Relaxed structures: HfTi2O6

Hydrostatic pressure was applied to HfTi2O6. The atoms and the lattice relaxed at each pressure.

HfTi2O6 (C222), at 1 GPa, relaxed in PBE (ABINIT):
{"group": "C222", "cell": {"a": 5.778, "b": 10.284, "c": 6.45}, "sites": [["Hf", "2c", 0, 0.5, 0.5], ["O", "4g", 0, 0.2174, 0], ["O", "8l", 0.1911, 0.3896, 0.6745], ["Ti", "4k", 0.25, 0.25, 0.8373]]}

HfTi2O6 (C222), at 2 GPa, relaxed in PBE (ABINIT):
{"group": "C222", "cell": {"a": 5.747, "b": 10.231, "c": 6.433}, "sites": [["Hf", "2c", 0, 0.5, 0.5], ["O", "4g", 0, 0.2165, 0], ["O", "8l", 0.1936, 0.3903, 0.6743], ["Ti", "4k", 0.25, 0.25, 0.8371]]}

HfTi2O6 (C222), at 4 GPa, relaxed in PBE (ABINIT):
{"group": "C222", "cell": {"a": 5.685, "b": 10.118, "c": 6.409}, "sites": [["Hf", "2c", 0, 0.5, 0.5], ["O", "4g", 0, 0.2149, 0], ["O", "8l", 0.1987, 0.3919, 0.6741], ["Ti", "4k", 0.25, 0.25, 0.8366]]}
